Relaxed structures: HfZr2TiO8

In HfZr2TiO8, every Ti atom was replaced by Ge, Nb or Ta. Each began in the structure of HfZr2TiO8, and the atoms and the lattice relaxed within its symmetry.

HfZr2TiO8 (Amm2), unstable to distortion according to a learned potential, relaxed in r2SCAN:
{"group": "Amm2", "cell": {"a": 3.547, "b": 7.07, "c": 10.454}, "sites": [["Hf", "2b", 0.5, 0, 0.0009], ["O", "2a", 0, 0, 0.0971], ["O", "2a", 0, 0, 0.3443], ["O", "2a", 0, 0, 0.5826], ["O", "2a", 0, 0, 0.8488], ["O", "4e", 0.5, 0.2391, 0.4103], ["O", "4e", 0.5, 0.2464, 0.6538], ["Ti", "2b", 0.5, 0, 0.4987], ["Zr", "4d", 0, 0.2469, 0.2497]]}

HfZr2GeO8 (Amm2), unstable to distortion according to a learned potential, relaxed in r2SCAN:
{"group": "Amm2", "cell": {"a": 3.587, "b": 6.878, "c": 10.711}, "sites": [["Ge", "2b", 0.5, 0, 0.5107], ["Hf", "2b", 0.5, 0, 0.0001], ["O", "2a", 0, 0, 0.0909], ["O", "2a", 0, 0, 0.3299], ["O", "2a", 0, 0, 0.5774], ["O", "2a", 0, 0, 0.8497], ["O", "4e", 0.5, 0.2262, 0.4175], ["O", "4e", 0.5, 0.2351, 0.6564], ["Zr", "4d", 0, 0.2471, 0.2468]]}

HfZr2TaO8 (Amm2), relaxed in PBE:
{"group": "Amm2", "cell": {"a": 3.608, "b": 7.207, "c": 10.443}, "sites": [["Hf", "2b", 0.5, 0, 0.9998], ["O", "2a", 0, 0, 0.0981], ["O", "2a", 0, 0, 0.3512], ["O", "2a", 0, 0, 0.5904], ["O", "2a", 0, 0, 0.8471], ["O", "4e", 0.5, 0.2458, 0.4047], ["O", "4e", 0.5, 0.2466, 0.651], ["Ta", "2b", 0.5, 0, 0.5013], ["Zr", "4d", 0, 0.2471, 0.2503]]}
